Relaxed structures: ScTi2Al4

One point defect at a time was put into ScTi2Al4: Ti vacancy; Sc interstitial. The perfect cell has 28 atoms. Its lattice was held, and the atoms relaxed.

ScTi2Al4 (I4/mmm), relaxed in PBEsol (GPAW):
{"group": "I4/mmm", "cell": {"a": 6.704, "c": 5.359}, "sites": [["Al", "8h", 0.199, 0.199, 0.5], ["Sc", "2a", 0, 0, 0], ["Ti", "4d", 0, 0.5, 0.25]]}

ScTi2Al4 (I4/mmm), relaxed in r2SCAN+D3(BJ)-ATM (our DFT code):
{"group": "I4/mmm", "cell": {"a": 6.703, "c": 5.367}, "sites": [["Al", "8h", 0.1981, 0.1981, 0.5], ["Sc", "2a", 0, 0, 0], ["Ti", "4d", 0, 0.5, 0.25]]}

A neutral Ti vacancy in ScTi2Al4 (I4/mmm), 28-atom cell, relaxed in r2SCAN (our DFT code):
{"group": "I-42m", "cell": {"a": 9.518, "c": 10.78}, "sites": [["Al", "16j", 0.0506, 0.2476, 0.3781], ["Al", "16j", 0.055, 0.25, 0.8745], ["Sc", "8i", 0.2441, 0.2441, 0.1303], ["Ti", "2a", 0, 0, 0], ["Ti", "4c", 0, 0.5, 0], ["Ti", "4d", 0, 0.5, 0.25], ["Ti", "4e", 0, 0, 0.2534]]}

A neutral Ti vacancy in ScTi2Al4 (I4/mmm), 28-atom cell, relaxed in PBEsol (GPAW):
{"group": "I-42m", "cell": {"a": 9.48, "c": 10.718}, "sites": [["Al", "16j", 0.0485, 0.2463, 0.3781], ["Al", "16j", 0.0549, 0.2506, 0.8751], ["Sc", "8i", 0.2429, 0.2429, 0.1314], ["Ti", "2a", 0, 0, 0], ["Ti", "4c", 0, 0.5, 0], ["Ti", "4d", 0, 0.5, 0.25], ["Ti", "4e", 0, 0, 0.2506]]}

A neutral Ti vacancy in ScTi2Al4 (I4/mmm), 28-atom cell, relaxed in r2SCAN+D3(BJ)-ATM (our DFT code):
{"group": "I-42m", "cell": {"a": 9.48, "c": 10.733}, "sites": [["Al", "16j", 0.0507, 0.2476, 0.3783], ["Al", "16j", 0.0549, 0.2499, 0.8744], ["Sc", "8i", 0.2442, 0.2442, 0.1302], ["Ti", "2a", 0, 0, 0], ["Ti", "4c", 0, 0.5, 0], ["Ti", "4d", 0, 0.5, 0.25], ["Ti", "4e", 0, 0, 0.254]]}

A neutral Sc interstitial in ScTi2Al4 (I4/mmm), 28-atom cell, relaxed in r2SCAN (our DFT code):
{"group": "I4/mmm", "cell": {"a": 9.518, "c": 10.78}, "sites": [["Al", "8i", 0, 0.3134, 0], ["Al", "8j", 0, 0.2895, 0.5], ["Al", "16n", 0, 0.2093, 0.2252], ["Sc", "2a", 0, 0, 0], ["Sc", "4d", 0, 0.5, 0.25], ["Sc", "4e", 0, 0, 0.3905], ["Ti", "16m", 0.2422, 0.2422, 0.3742]]}

A neutral Sc interstitial in ScTi2Al4 (I4/mmm), 28-atom cell, relaxed in PBEsol (GPAW):
{"group": "I4/mmm", "cell": {"a": 9.48, "c": 10.718}, "sites": [["Al", "8i", 0, 0.3131, 0], ["Al", "8j", 0, 0.2883, 0.5], ["Al", "16n", 0, 0.2103, 0.2264], ["Sc", "2a", 0, 0, 0], ["Sc", "4d", 0, 0.5, 0.25], ["Sc", "4e", 0, 0, 0.3903], ["Ti", "16m", 0.2426, 0.2426, 0.3742]]}

A neutral Sc interstitial in ScTi2Al4 (I4/mmm), 28-atom cell, relaxed in r2SCAN+D3(BJ)-ATM (our DFT code):
{"group": "I4/mmm", "cell": {"a": 9.48, "c": 10.733}, "sites": [["Al", "8i", 0, 0.3135, 0], ["Al", "8j", 0, 0.2895, 0.5], ["Al", "16n", 0, 0.2094, 0.2254], ["Sc", "2a", 0, 0, 0], ["Sc", "4d", 0, 0.5, 0.25], ["Sc", "4e", 0, 0, 0.3907], ["Ti", "16m", 0.2423, 0.2423, 0.3742]]}
